Relaxed structures: AlSn3C3N

In AlSn3C3N, a fraction x of the Sn atoms was replaced by Ge. Every composition used one cell of 8 atoms with 3 of these sites, and the atoms and the lattice relaxed.

AlSn3C3N (Pm), relaxed in LDA (GPAW):
{"group": "Pm", "cell": {"a": 5.59, "b": 3.438, "c": 5.933, "beta": 90.35}, "sites": [["Al", "1a", 0.0065, 0, 0.005], ["C", "1a", 0.1253, 0, 0.6841], ["C", "1a", 0.6475, 0, 0.008], ["C", "1b", 0.6246, 0.5, 0.5003], ["N", "1b", 0.1176, 0.5, 0.1533], ["Sn", "1a", 0.5072, 0, 0.6751], ["Sn", "1b", 0.0055, 0.5, 0.5052], ["Sn", "1b", 0.5058, 0.5, 0.1636]]}

AlSn3C3N (Pm), relaxed in HISS (our DFT code):
{"group": "Pm", "cell": {"a": 5.593, "b": 3.446, "c": 5.949, "beta": 90.31}, "sites": [["Al", "1a", 0.0063, 0, 0.0044], ["C", "1a", 0.1251, 0, 0.6831], ["C", "1a", 0.646, 0, 0.0076], ["C", "1b", 0.6243, 0.5, 0.5001], ["N", "1b", 0.1189, 0.5, 0.1555], ["Sn", "1a", 0.5073, 0, 0.6748], ["Sn", "1b", 0.0055, 0.5, 0.5055], ["Sn", "1b", 0.5064, 0.5, 0.1637]]}

AlSn2GeC3N (Pm), relaxed in HSE06 (our DFT code):
{"group": "Pm", "cell": {"a": 5.51, "b": 3.373, "c": 5.821, "beta": 90.21}, "sites": [["Al", "1a", 0.0074, 0, 0.0022], ["C", "1a", 0.1492, 0, 0.6856], ["C", "1a", 0.6417, 0, 0.9861], ["C", "1b", 0.6136, 0.5, 0.5163], ["Ge", "1a", 0.5052, 0, 0.6748], ["N", "1b", 0.1119, 0.5, 0.1555], ["Sn", "1b", 0.0065, 0.5, 0.5128], ["Sn", "1b", 0.5045, 0.5, 0.1613]]}

AlSn2GeC3N (Pm), relaxed in PBEsol (our DFT code):
{"group": "Pm", "cell": {"a": 5.523, "b": 3.376, "c": 5.826, "beta": 90.22}, "sites": [["Al", "1a", 0.0074, 0, 0.0025], ["C", "1a", 0.1498, 0, 0.6862], ["C", "1a", 0.6426, 0, 0.9857], ["C", "1b", 0.6134, 0.5, 0.5169], ["Ge", "1a", 0.5052, 0, 0.6748], ["N", "1b", 0.1111, 0.5, 0.1544], ["Sn", "1b", 0.0062, 0.5, 0.5129], ["Sn", "1b", 0.5043, 0.5, 0.1614]]}

AlSn2GeC3N (Pm), relaxed in r2SCAN (our DFT code):
{"group": "Pm", "cell": {"a": 5.529, "b": 3.379, "c": 5.836, "beta": 90.23}, "sites": [["Al", "1a", 0.0073, 0, 0.0022], ["C", "1a", 0.1496, 0, 0.6868], ["C", "1a", 0.6429, 0, 0.9855], ["C", "1b", 0.6133, 0.5, 0.5168], ["Ge", "1a", 0.5049, 0, 0.6752], ["N", "1b", 0.1111, 0.5, 0.1542], ["Sn", "1b", 0.0065, 0.5, 0.5129], ["Sn", "1b", 0.5044, 0.5, 0.1611]]}

AlSn2GeC3N (Pm), relaxed in LDA (GPAW):
{"group": "Pm", "cell": {"a": 5.479, "b": 3.35, "c": 5.778, "beta": 90.19}, "sites": [["Al", "1a", 0.0073, 0, 0.0025], ["C", "1a", 0.1484, 0, 0.6851], ["C", "1a", 0.642, 0, 0.9873], ["C", "1b", 0.6144, 0.5, 0.5157], ["Ge", "1a", 0.5054, 0, 0.6746], ["N", "1b", 0.1121, 0.5, 0.1553], ["Sn", "1b", 0.006, 0.5, 0.5126], ["Sn", "1b", 0.5042, 0.5, 0.1615]]}

AlSn2GeC3N (Pm), relaxed in HISS (our DFT code):
{"group": "Pm", "cell": {"a": 5.474, "b": 3.353, "c": 5.787, "beta": 90.19}, "sites": [["Al", "1a", 0.0074, 0, 0.0019], ["C", "1a", 0.1489, 0, 0.6844], ["C", "1a", 0.6405, 0, 0.9864], ["C", "1b", 0.6139, 0.5, 0.516], ["Ge", "1a", 0.5052, 0, 0.6748], ["N", "1b", 0.1129, 0.5, 0.1568], ["Sn", "1b", 0.0065, 0.5, 0.5129], ["Sn", "1b", 0.5047, 0.5, 0.1614]]}

AlSnGe2C3N (Pm), relaxed in HSE06 (our DFT code):
{"group": "Pm", "cell": {"a": 5.361, "b": 3.277, "c": 5.728, "beta": 90.08}, "sites": [["Al", "1a", 0.0083, 0, 0.0109], ["C", "1a", 0.108, 0, 0.665], ["C", "1a", 0.6297, 0, 0.0243], ["C", "1b", 0.6411, 0.5, 0.4815], ["Ge", "1b", 0.0039, 0.5, 0.4985], ["Ge", "1b", 0.5069, 0.5, 0.1713], ["N", "1b", 0.1347, 0.5, 0.1718], ["Sn", "1a", 0.5073, 0, 0.6715]]}

AlSnGe2C3N (Pm), relaxed in PBEsol (our DFT code):
{"group": "Pm", "cell": {"a": 5.373, "b": 3.28, "c": 5.736, "beta": 90.09}, "sites": [["Al", "1a", 0.0083, 0, 0.0109], ["C", "1a", 0.1075, 0, 0.6654], ["C", "1a", 0.6305, 0, 0.0247], ["C", "1b", 0.6415, 0.5, 0.4813], ["Ge", "1b", 0.0039, 0.5, 0.4987], ["Ge", "1b", 0.5069, 0.5, 0.1711], ["N", "1b", 0.1344, 0.5, 0.1709], ["Sn", "1a", 0.5069, 0, 0.6717]]}

AlSnGe2C3N (Pm), relaxed in r2SCAN (our DFT code):
{"group": "Pm", "cell": {"a": 5.378, "b": 3.281, "c": 5.74, "beta": 90.12}, "sites": [["Al", "1a", 0.0083, 0, 0.0112], ["C", "1a", 0.1073, 0, 0.6657], ["C", "1a", 0.6309, 0, 0.0246], ["C", "1b", 0.6415, 0.5, 0.4809], ["Ge", "1b", 0.0034, 0.5, 0.4988], ["Ge", "1b", 0.5073, 0.5, 0.1711], ["N", "1b", 0.1343, 0.5, 0.1709], ["Sn", "1a", 0.5068, 0, 0.6715]]}

AlSnGe2C3N (Pm), relaxed in LDA (GPAW):
{"group": "Pm", "cell": {"a": 5.338, "b": 3.26, "c": 5.695, "beta": 90.08}, "sites": [["Al", "1a", 0.008, 0, 0.0106], ["C", "1a", 0.109, 0, 0.6657], ["C", "1a", 0.6305, 0, 0.0234], ["C", "1b", 0.6406, 0.5, 0.4828], ["Ge", "1b", 0.0041, 0.5, 0.4986], ["Ge", "1b", 0.5066, 0.5, 0.171], ["N", "1b", 0.134, 0.5, 0.1708], ["Sn", "1a", 0.507, 0, 0.6716]]}

AlSnGe2C3N (Pm), relaxed in HISS (our DFT code):
{"group": "Pm", "cell": {"a": 5.327, "b": 3.258, "c": 5.695, "beta": 90.06}, "sites": [["Al", "1a", 0.0083, 0, 0.0108], ["C", "1a", 0.1085, 0, 0.6641], ["C", "1a", 0.6286, 0, 0.0239], ["C", "1b", 0.641, 0.5, 0.4817], ["Ge", "1b", 0.0039, 0.5, 0.4984], ["Ge", "1b", 0.507, 0.5, 0.1715], ["N", "1b", 0.1353, 0.5, 0.173], ["Sn", "1a", 0.5074, 0, 0.6712]]}

AlGe3C3N (Pm), relaxed in PBEsol (our DFT code):
{"group": "Pm", "cell": {"a": 5.247, "b": 3.201, "c": 5.548, "beta": 90.07}, "sites": [["Al", "1a", 0.0086, 0, 0.0067], ["C", "1a", 0.1317, 0, 0.6646], ["C", "1a", 0.6239, 0, 0.0062], ["C", "1b", 0.6301, 0.5, 0.5012], ["Ge", "1a", 0.5058, 0, 0.6705], ["Ge", "1b", 0.0063, 0.5, 0.5049], ["Ge", "1b", 0.5046, 0.5, 0.1694], ["N", "1b", 0.1288, 0.5, 0.1713]]}

AlGe3C3N (Pm), relaxed in r2SCAN (our DFT code):
{"group": "Pm", "cell": {"a": 5.248, "b": 3.2, "c": 5.547, "beta": 90.08}, "sites": [["Al", "1a", 0.0087, 0, 0.0069], ["C", "1a", 0.1315, 0, 0.6649], ["C", "1a", 0.6243, 0, 0.0061], ["C", "1b", 0.6301, 0.5, 0.5011], ["Ge", "1a", 0.5055, 0, 0.6704], ["Ge", "1b", 0.0064, 0.5, 0.5049], ["Ge", "1b", 0.5046, 0.5, 0.1692], ["N", "1b", 0.1288, 0.5, 0.1712]]}

AlGe3C3N (Pm), relaxed in LDA (GPAW):
{"group": "Pm", "cell": {"a": 5.221, "b": 3.186, "c": 5.521, "beta": 90.06}, "sites": [["Al", "1a", 0.0084, 0, 0.0066], ["C", "1a", 0.1315, 0, 0.6651], ["C", "1a", 0.6247, 0, 0.0063], ["C", "1b", 0.6301, 0.5, 0.5011], ["Ge", "1a", 0.5059, 0, 0.6706], ["Ge", "1b", 0.0064, 0.5, 0.5047], ["Ge", "1b", 0.5043, 0.5, 0.1693], ["N", "1b", 0.1287, 0.5, 0.171]]}

AlGe3C3N (Pm), relaxed in HISS (our DFT code):
{"group": "Pm", "cell": {"a": 5.202, "b": 3.179, "c": 5.509, "beta": 90.04}, "sites": [["Al", "1a", 0.0089, 0, 0.0067], ["C", "1a", 0.1316, 0, 0.6638], ["C", "1a", 0.6227, 0, 0.0062], ["C", "1b", 0.6301, 0.5, 0.5009], ["Ge", "1a", 0.5059, 0, 0.6703], ["Ge", "1b", 0.0066, 0.5, 0.5046], ["Ge", "1b", 0.5044, 0.5, 0.1694], ["N", "1b", 0.1297, 0.5, 0.1728]]}
